Relaxed structures: CuGeO3

In CuGeO3, one O atom in 24 (3-fold site) was replaced by P or Cl. All runs used one cell of 40 atoms, in which the atoms and the lattice relaxed.

P substituting for O (3-fold site) in CuGeO3 (Pmma), 1 in 24, spin-polarized, not the ground state, relaxed in r2SCAN+D3(BJ):
40
Lattice="-0.0949 5.9022 4.8568 -0.0949 -5.9022 4.8568 8.5623 0 -0.1591" pbc="T T T"
Cu 4.375 -0.004 0.016
P 0.136 1.476 1.331
O 6.08 -0.002 1.727
Ge 2.157 -1.462 1.985
Ge 2.248 1.476 2.116
Ge 6.295 -1.466 2.704
Ge 6.13 1.476 2.706
O 2.068 -2.947 2.969
O 2.28 -0.056 3.073
O 2.28 3.007 3.073
O 7.866 -1.388 3.458
O 7.866 4.339 3.458
O 4.717 1.476 3.725
O 7.555 1.476 3.731
O 5.096 -4.427 3.891
O 5.003 -1.483 3.867
O 5.003 4.434 3.867
Cu 0.015 -2.908 4.635
Cu 8.466 0.017 4.627
Cu 8.466 2.934 4.627
Cu 4.168 -0.004 4.833
Cu 4.168 2.955 4.833
Cu 4.28 -2.947 4.873
O 0.692 -1.492 5.732
O 0.692 4.443 5.732
O 3.454 -4.427 5.808
O 0.631 1.476 5.79
O 3.529 -1.469 5.901
O 3.499 1.476 5.92
O 3.529 4.42 5.901
O 5.985 -2.949 6.584
O 6.193 0.003 6.584
O 6.193 2.948 6.584
Ge 2.062 -1.489 6.842
Ge 2.019 1.476 6.84
Ge 6.2 -1.485 7.561
Ge 6.272 1.476 7.566
O 1.973 -0.004 7.825
O 7.89 1.476 8.306
Cu -0.08 -0.043 9.492

P substituting for O (3-fold site) in CuGeO3 (Pmma), 1 in 24, spin-polarized, not the ground state, relaxed in rVV10:
40
Lattice="-0.0791 6.0423 4.9492 -0.0791 -6.0423 4.9492 8.5788 0 -0.1339" pbc="T T T"
Cu 4.362 -0.002 0.015
P 0.117 1.511 1.324
O 6.13 -0.006 1.751
Ge 2.155 -1.494 2.061
Ge 2.258 1.511 2.192
Ge 6.2 1.511 2.747
Ge 6.312 -1.506 2.759
O 2.052 -3.02 3.053
O 2.272 -0.051 3.173
O 2.272 3.073 3.173
O 8.021 -4.532 3.6
O 7.903 -1.426 3.56
O 7.817 1.511 3.582
O 7.903 4.447 3.56
O 5.061 -4.532 3.937
O 4.96 -1.524 3.909
O 4.848 1.511 3.885
O 4.96 4.545 3.909
Cu 0.016 -2.954 4.739
Cu -0.065 0.014 4.871
Cu -0.065 3.007 4.871
Cu 4.283 -3.02 4.964
Cu 4.205 -0.007 4.954
Cu 4.205 3.029 4.954
O 0.648 -1.559 5.903
O 0.569 1.511 5.936
O 0.648 4.58 5.903
O 3.526 -4.532 5.981
O 3.564 -1.505 6.037
O 3.521 1.511 6.047
O 3.564 4.526 6.037
O 6.051 -3.015 6.7
O 6.259 0.007 6.706
O 6.259 3.014 6.706
Ge 2.076 -1.527 7.011
Ge 2.01 1.511 6.984
Ge 6.233 -1.515 7.708
Ge 6.31 1.511 7.714
O 1.973 -0.001 8.003
Cu -0.063 -0.067 9.688

Cl substituting for O (3-fold site) in CuGeO3 (Pmma), 1 in 24, spin-polarized, not the ground state, relaxed in r2SCAN+D3(BJ):
40
Lattice="-0.0258 5.8875 4.9212 -0.0258 -5.8875 4.9212 8.3517 0 -0.0436" pbc="T T T"
Cu 4.209 0.006 -0.013
O 3.578 -1.385 1.176
Cl 0.384 1.472 1.412
O 6.09 -0.002 1.78
Ge 2.072 -1.421 2.057
Ge 2.908 1.472 2.607
Ge 6.114 1.472 2.739
Ge 6.224 -1.467 2.784
O 2.04 -2.932 3.017
O 2.164 -0.029 3.184
O 2.164 2.973 3.184
O 7.762 -1.398 3.612
O 4.474 1.472 3.565
O 7.762 4.341 3.612
O 4.859 -4.416 3.834
O 4.928 -1.466 3.94
O 4.928 4.41 3.94
O 7.176 1.472 4.096
Cu 0.026 -2.896 4.728
Cu 8.273 0.012 4.84
Cu 8.273 2.932 4.84
Cu 4.183 -2.95 4.908
Cu 4.188 -0.052 5.039
Cu 4.188 2.996 5.039
O 3.36 -4.416 5.868
O 0.709 -1.481 5.86
O 0.648 1.472 5.897
O 0.709 4.425 5.86
O 3.501 1.472 5.99
O 3.552 -1.559 6.098
O 6.064 -2.941 6.701
O 6.155 -0.012 6.698
O 6.155 2.956 6.698
Ge 2.046 -1.522 6.978
Ge 2.036 1.472 6.952
Ge 6.199 -1.477 7.706
Ge 6.205 1.472 7.68
O 2.014 -0.012 7.939
O 7.713 1.472 8.563
Cu 0 -0.047 9.65

Cl substituting for O (3-fold site) in CuGeO3 (Pmma), 1 in 24, spin-polarized, not the ground state, relaxed in rVV10:
40
Lattice="-0.0178 6.01 5.0087 -0.0178 -6.01 5.0087 8.4701 0 -0.0302" pbc="T T T"
O 3.646 -1.419 1.2
Cl 0.384 1.502 1.42
O 6.192 -0.003 1.817
Ge 2.103 -1.45 2.094
Ge 2.961 1.502 2.652
Ge 6.32 -1.498 2.85
Ge 6.236 1.502 2.797
O 2.075 -2.99 3.082
O 2.185 -0.023 3.244
O 2.185 3.028 3.244
O 4.553 1.502 3.649
O 7.893 -1.429 3.695
O 7.893 4.434 3.695
O 4.906 -4.507 3.89
O 4.979 -1.493 4.012
O 4.979 4.498 4.012
O 7.305 1.502 4.192
Cu 0.02 -2.956 4.818
Cu 8.409 0.01 4.945
Cu 8.409 2.995 4.945
Cu 4.246 -6.001 4.994
Cu 4.246 -3.014 4.994
Cu 4.256 -0.047 5.135
Cu 4.256 3.052 5.135
O 3.403 -4.507 5.959
O 0.701 -1.52 5.979
O 0.657 1.502 6.012
O 0.701 4.525 5.979
O 3.582 1.502 6.109
O 3.628 -1.586 6.208
O 6.174 -3.002 6.825
O 6.263 -0.015 6.823
O 6.263 3.02 6.823
Ge 2.085 -1.555 7.103
Ge 2.078 1.502 7.084
Ge 6.307 1.502 7.825
Ge 6.302 -1.507 7.859
O 2.057 -0.015 8.09
O 7.849 1.502 8.729
Cu 0.002 -0.049 9.826
